Relaxed structures: SrRhGa

Films of SrRhGa with (100) faces were cut to different thicknesses. Each has the bulk's composition, and bare surfaces. Indices refer to the conventional cell of the ordered crystal (P4/nmm). The in-plane lattice was held at the bulk's, and all atoms relaxed.

SrRhGa (P4/nmm), relaxed in r2SCAN:
{"group": "P4/nmm", "origin": 2, "cell": {"a": 4.4, "c": 7.416}, "sites": [["Ga", "2c", 0.25, 0.25, 0.1629], ["Rh", "2a", 0.25, 0.75, 0], ["Sr", "2c", 0.25, 0.25, 0.6945]]}

The (100) surface of SrRhGa (P4/nmm), 4.4 Å film, relaxed in r2SCAN:
6
Lattice="4.3995 0 0 0 7.4176 0 0 0 15.1797" pbc="T T F"
Sr 2.2 2.071 6.274
Ga 2.2 6.17 6.488
Rh 0 7.228 6.671
Rh 2.2 0.189 8.509
Ga 0 1.248 8.692
Sr 0 5.347 8.905

The (100) surface of SrRhGa (P4/nmm), 4.4 Å film, relaxed in PBEsol:
6
Lattice="4.3595 0 0 0 7.3213 0 0 0 15.1797" pbc="T T F"
Sr 2.18 2.044 6.292
Ga 2.18 6.067 6.463
Rh 0 7.148 6.683
Rh 2.18 0.173 8.497
Ga 0 1.254 8.716
Sr 0 5.277 8.888

The (100) surface of SrRhGa (P4/nmm), 8.7 Å film, relaxed in r2SCAN:
12
Lattice="4.3995 0 0 0 7.4176 0 0 0 19.5392" pbc="T T F"
Sr 2.2 2.094 6.333
Ga 2.2 6.215 6.519
Rh 0 7.333 6.712
Rh 2.2 0.038 8.733
Ga 0 1.333 8.689
Sr 0 5.069 8.685
Rh 0 7.38 10.806
Sr 2.2 2.349 10.854
Ga 2.2 6.085 10.851
Rh 2.2 0.084 12.827
Ga 0 1.203 13.02
Sr 0 5.323 13.206

The (100) surface of SrRhGa (P4/nmm), 8.7 Å film, relaxed in PBEsol:
12
Lattice="4.3595 0 0 0 7.3213 0 0 0 19.5392" pbc="T T F"
Sr 2.18 2.055 6.353
Ga 2.18 6.124 6.512
Rh 0 7.238 6.751
Rh 2.18 0.044 8.743
Ga 0 1.346 8.71
Sr 0 4.988 8.68
Ga 2.18 5.975 10.829
Rh 0 7.278 10.796
Sr 2.18 2.333 10.859
Rh 2.18 0.084 12.788
Ga 0 1.197 13.027
Sr 0 5.267 13.186

The (100) surface of SrRhGa (P4/nmm), 13.1 Å film, relaxed in r2SCAN:
18
Lattice="4.3995 0 0 0 7.4176 0 0 0 23.8987" pbc="T T F"
Sr 2.2 2.087 6.322
Ga 2.2 6.184 6.49
Rh 0 7.31 6.693
Rh 2.2 0.026 8.693
Ga 0 1.311 8.673
Sr 0 5.078 8.677
Rh 0 0.003 10.843
Sr 2.2 2.277 10.836
Ga 2.2 6.207 10.865
Ga 0 1.21 13.034
Sr 0 5.141 13.062
Rh 2.2 7.414 13.055
Sr 2.2 2.34 15.221
Ga 2.2 6.107 15.225
Rh 0 7.392 15.206
Rh 2.2 0.108 17.206
Ga 0 1.234 17.409
Sr 0 5.331 17.577

The (100) surface of SrRhGa (P4/nmm), 13.1 Å film, relaxed in PBEsol:
18
Lattice="4.3595 0 0 0 7.3213 0 0 0 23.8987" pbc="T T F"
Sr 2.18 2.046 6.356
Ga 2.18 6.091 6.502
Rh 0 7.209 6.756
Rh 2.18 0.035 8.721
Ga 0 1.331 8.709
Sr 0 4.996 8.697
Rh 0 0.006 10.851
Sr 2.18 2.264 10.851
Ga 2.18 6.102 10.871
Ga 0 1.219 13.028
Sr 0 5.058 13.048
Rh 2.18 7.315 13.048
Sr 2.18 2.326 15.202
Ga 2.18 5.99 15.19
Rh 0 7.287 15.178
Rh 2.18 0.112 17.143
Ga 0 1.23 17.396
Sr 0 5.276 17.543

The (100) surface of SrRhGa (P4/nmm), 17.4 Å film, relaxed in r2SCAN:
24
Lattice="4.3995 0 0 0 7.4176 0 0 0 28.2582" pbc="T T F"
Sr 2.2 2.089 6.309
Ga 2.2 6.194 6.477
Rh 0 7.315 6.692
Rh 2.2 0.034 8.678
Ga 0 1.324 8.665
Sr 0 5.075 8.655
Rh 0 0.004 10.828
Sr 2.2 2.282 10.829
Ga 2.2 6.208 10.841
Ga 0 1.207 13.021
Sr 0 5.157 13.042
Rh 2.2 7.416 13.033
Rh 0 0.001 15.225
Sr 2.2 2.261 15.216
Ga 2.2 6.21 15.237
Ga 0 1.21 17.418
Sr 0 5.135 17.43
Rh 2.2 7.413 17.431
Sr 2.2 2.342 19.603
Ga 2.2 6.093 19.594
Rh 0 7.384 19.58
Rh 2.2 0.103 21.566
Ga 0 1.224 21.781
Sr 0 5.329 21.949

The (100) surface of SrRhGa (P4/nmm), 17.4 Å film, relaxed in PBEsol:
24
Lattice="4.3595 0 0 0 7.3213 0 0 0 28.2582" pbc="T T F"
Sr 2.18 2.05 6.363
Ga 2.18 6.103 6.506
Rh 0 7.215 6.775
Rh 2.18 0.043 8.724
Ga 0 1.347 8.721
Sr 0 4.994 8.692
Rh 0 0.007 10.854
Sr 2.18 2.273 10.86
Ga 2.18 6.103 10.865
Ga 0 1.22 13.031
Sr 0 5.074 13.048
Rh 2.18 7.319 13.043
Rh 0 0.002 15.215
Sr 2.18 2.247 15.21
Ga 2.18 6.101 15.228
Ga 0 1.218 17.393
Sr 0 5.049 17.398
Rh 2.18 7.314 17.404
Ga 2.18 5.974 19.537
Rh 0 7.278 19.534
Sr 2.18 2.327 19.566
Rh 2.18 0.106 21.483
Ga 0 1.218 21.752
Sr 0 5.271 21.895
